Trigonal ZrTi5O3 from first principles

This crystal was built from Ti2O (P-3m1) by replacing 16.7% of the Ti by Zr in an ordered pattern.

Method
Our DFT code relaxed the cell in r2SCAN, with our DFT code's soft PAW datasets, plane waves to 500 eV, Gaussian smearing of 0.1 eV. That geometry also served for RPA@r2SCAN (VASP). A copy was also relaxed with PBEsol (our DFT code).

Computing times, on virtual CPUs of a shared AMD EPYC server
Method | k-points | One run
r2SCAN (our DFT code) | 7×7×7 | 55 s on 1 CPU
PBEsol (our DFT code) | 7×7×7 | 28 s on 1 CPU
SCAN (VASP) | 7×7×7 | not given
RPA@r2SCAN (VASP) | n/a | not given
PBEsol+DMFT (w2dynamics) | 8×8×8 | not given
One run is the wall time to compute the 9-atom cell from scratch, at fixed geometry with those k-points, plus any analysis of its bands, orbitals and charges, which differs between methods. The RPA's time for a cell covers about twenty starts of its program, on the primitive cell and several k-meshes, which count as one run. DMFT's k-points and times are for primitive cells, which can have fewer atoms, and one run covers its bands and all the iterations of its loop.

The RPA's numerical error is about 5 meV per atom in a crystal with a clear gap and 15 in one without, or at times three times that, so it doesn't resolve smaller differences. The density of states is a broadened average over interpolated bands, and can be 20% or more from the value at the Fermi level itself.

Structure
The crystal is trigonal (P31m). Its primitive cell in POSCAR format:
ZrTi5O3
1.0
0 0 -4.9001
4.5152 2.6068 0
4.5152 -2.6068 0
O Zr Ti
3 1 5
Direct
0.0049 0.9904 0.0096
0.0049 0.3333 0.3237
0.0049 0.6763 0.6667
0.7314 0.3333 0.6667
0.7297 0.6667 0
0.7297 0 0.3333
0.2649 0.3333 0.0057
0.2649 0.6723 0.3277
0.2649 0.9943 0.6667

Stability
At 0 K, r2SCAN finds no imaginary vibration at the zone centre. Its r2SCAN energy of mixing from Ti2O and Zr2O in the P-3m1 structure is +44 meV/atom. In RPA@r2SCAN (VASP), at the r2SCAN geometry, this crystal's energy of mixing from Ti2O and Zr2O in the P-3m1 structure is 39.1 meV/atom.

Properties
Method | Formation energy (eV/atom) | Volume per atom (Å³) | Bulk modulus (GPa) | Density of states within 0.4 eV of E_F (states/eV per atom)
r2SCAN | −1.935 | 12.82 | n/a | 0.37
PBEsol | −1.863 | 12.58 | 190 | 0.44
RPA@r2SCAN | −1.881 | n/a | n/a | n/a

It has no band gap in r2SCAN, and the states at the Fermi level are mainly Ti d. Dynamical mean-field theory (PBEsol+DMFT in w2dynamics; U = 4.6 eV and J = 0.57 eV on Ti d; a static U of 8 eV on O p) describes the paramagnet at 600 K. Such results depend on U and J, and some true Mott insulators stay metals. The paramagnet is a Fermi liquid. It has a mass enhancement of 1.2 and no large unscreened d moment.